Pt3RhNi2Al6 (I4mm)

This crystal was derived from Rh2NiAl3 (P4/mmm) by replacing 75% of the Rh by Pt in an ordered pattern.

We optimised the atoms and lattice with plane-wave r2SCAN, keeping the symmetry. For comparison we relaxed it with the machine-learned potential SevenNet-0.

Computing times, on virtual CPUs of a shared AMD EPYC server
Method | k-points | One run
r2SCAN | 8×8×8 | 2.1 min on 1 CPU
r2SCAN+rVV10 | 8×8×8 | 77 s on 1 CPU
SevenNet-0 | n/a | under 1 s on 1 CPU
One run is the wall time to compute the 12-atom cell from scratch, at fixed geometry with those k-points, plus any analysis of its bands, orbitals and charges, which differs between methods.

r2SCAN: This metal's shear constants change too much with the k-mesh or smearing to give. The properties listed below are for a state with no moment on Ni. The density of states is a broadened average over interpolated bands, and can be 20% or more from the value at the Fermi level itself.

Property | Method and value
Formation energy (eV/atom) | r2SCAN gives −0.910, SevenNet-0 gives −0.893
Volume per atom (Å³) | r2SCAN gives 13.37, SevenNet-0 gives 13.76
Bulk modulus (GPa) | r2SCAN gives 181, SevenNet-0 gives 137
Density of states within 0.4 eV of E_F (states/eV per atom) | r2SCAN gives 0.36

It has no band gap in r2SCAN.

At 0 K, PBEsol in a DFT program finds no imaginary vibration at the zone centre.

The crystal is tetragonal, I4mm (No. 107), with a = 4.090 Å, c = 19.182 Å. Its sites are Al 4b (0, 1/2, 0.2533), 4b (0, 1/2, 0.0726), 4b (0, 1/2, 0.4244); Ni 2a (0, 0, 0.9975), 2a (0, 0, 0.4971); Pt 2a (0, 0, 0.1525), 2a (0, 0, 0.6736), 2a (0, 0, 0.3401); Rh 2a (0, 0, 0.8384).